Relaxed structures: Mo3Si

In Mo3Si, every Si atom was replaced by Ga or Ge. Each began in the structure of Mo3Si, and the atoms and the lattice relaxed within its symmetry.

Mo3Ga (Pm-3n), relaxed in LAK (VASP):
{"group": "Pm-3n", "cell": {"a": 5.012}, "sites": [["Ga", "2a", 0, 0, 0], ["Mo", "6c", 0, 0.5, 0.25]]}

Mo3Ge (Pm-3n), relaxed in PBEsol (SIESTA):
{"group": "Pm-3n", "cell": {"a": 4.923}, "sites": [["Ge", "2a", 0, 0, 0], ["Mo", "6c", 0, 0.5, 0.25]]}

Mo3Ge (Pm-3n), held on the lattice of Mo3Si, relaxed in r2SCAN (VASP):
{"group": "Pm-3n", "cell": {"a": 4.891}, "sites": [["Ge", "2a", 0, 0, 0], ["Mo", "6c", 0, 0.5, 0.25]]}

Mo3Ge (Pm-3n), held on the lattice of Mo3Si, relaxed in PBE (GPAW):
{"group": "Pm-3n", "cell": {"a": 4.905}, "sites": [["Ge", "2a", 0, 0, 0], ["Mo", "6c", 0, 0.5, 0.25]]}

Mo3Ge (Pm-3n), held on the lattice of Mo3Si, relaxed in LAK (VASP):
{"group": "Pm-3n", "cell": {"a": 4.941}, "sites": [["Ge", "2a", 0, 0, 0], ["Mo", "6c", 0, 0.5, 0.25]]}
